Relaxed structures: Ir

In pure Ir, a fraction x of the Ir atoms was replaced by Ni. Every composition used one cell of 4 atoms, and the atoms and the lattice relaxed.

Ir (Fm-3m), relaxed in rSCAN (GPAW):
{"group": "Fm-3m", "cell": {"a": 3.844}, "sites": [["Ir", "4a", 0, 0, 0]]}

NiIr3 (Pm-3m), spin-polarized, relaxed in rSCAN (GPAW) (doubtful):
{"group": "Pm-3m", "cell": {"a": 3.782}, "sites": [["Ir", "3c", 0, 0.5, 0.5], ["Ni", "1a", 0, 0, 0]]}

NiIr (P4/mmm), relaxed in rSCAN (GPAW):
{"group": "P4/mmm", "cell": {"a": 2.651, "c": 3.528}, "sites": [["Ir", "1d", 0.5, 0.5, 0.5], ["Ni", "1a", 0, 0, 0]]}

Ni (Fm-3m), spin-polarized, relaxed in rSCAN (GPAW):
{"group": "Fm-3m", "cell": {"a": 3.478}, "sites": [["Ni", "4a", 0, 0, 0]]}
